Relaxed structures: ZnSiPSb

In ZnSiPSb, every Si atom was replaced by Ge or Pb. Each began in the structure of ZnSiPSb, and the atoms and the lattice relaxed within its symmetry.

ZnGePSb (Pmm2), held on the lattice of ZnSiPSb, relaxed in PBE (VASP):
{"group": "Pmm2", "cell": {"a": 3.941, "b": 4.065, "c": 5.883}, "sites": [["Ge", "1d", 0.5, 0.5, 0.4709], ["P", "1b", 0, 0.5, 0.2386], ["Sb", "1c", 0.5, 0, 0.7513], ["Zn", "1a", 0, 0, 0.0393]]}
